Relaxed structures: SrTaNO2

Biaxial strain was applied to SrTaNO2 in the (001) plane. Positive strain is tensile. Indices refer to the conventional cell of the ordered crystal (I4/mcm). The atoms and the rest of the lattice relaxed, so that the only stress is the imposed one.

SrTaNO2 (I4/mcm), -2.4% biaxial strain in the (001) plane, relaxed in PBEsol (VASP):
{"group": "I4/mcm", "cell": {"a": 5.46, "c": 8.3}, "sites": [["N", "4a", 0, 0, 0.25], ["O", "8h", 0.1884, 0.3116, 0], ["Sr", "4b", 0, 0.5, 0.25], ["Ta", "4c", 0, 0, 0]]}

SrTaNO2 (I4/mcm), -1.2% biaxial strain in the (001) plane, relaxed in PBEsol (VASP):
{"group": "I4/mcm", "cell": {"a": 5.528, "c": 8.249}, "sites": [["N", "4a", 0, 0, 0.25], ["O", "8h", 0.1936, 0.3064, 0], ["Sr", "4b", 0, 0.5, 0.25], ["Ta", "4c", 0, 0, 0]]}

SrTaNO2 (I4/mcm), +1.2% biaxial strain in the (001) plane, relaxed in PBEsol (VASP):
{"group": "I4/mcm", "cell": {"a": 5.662, "c": 8.157}, "sites": [["N", "4a", 0, 0, 0.25], ["O", "8h", 0.2039, 0.2961, 0], ["Sr", "4b", 0, 0.5, 0.25], ["Ta", "4c", 0, 0, 0]]}

SrTaNO2 (I4/mcm), +2.4% biaxial strain in the (001) plane, relaxed in PBEsol (VASP):
{"group": "I4/mcm", "cell": {"a": 5.729, "c": 8.116}, "sites": [["N", "4a", 0, 0, 0.25], ["O", "8h", 0.2091, 0.2909, 0], ["Sr", "4b", 0, 0.5, 0.25], ["Ta", "4c", 0, 0, 0]]}

SrTaNO2 (I4/mcm), +2.4% biaxial strain in the (001) plane, other dimensions held, relaxed in PBEsol (VASP):
{"group": "I4/mcm", "cell": {"a": 5.729, "c": 8.201}, "sites": [["N", "4a", 0, 0, 0.25], ["O", "8h", 0.209, 0.291, 0], ["Sr", "4b", 0, 0.5, 0.25], ["Ta", "4c", 0, 0, 0]]}
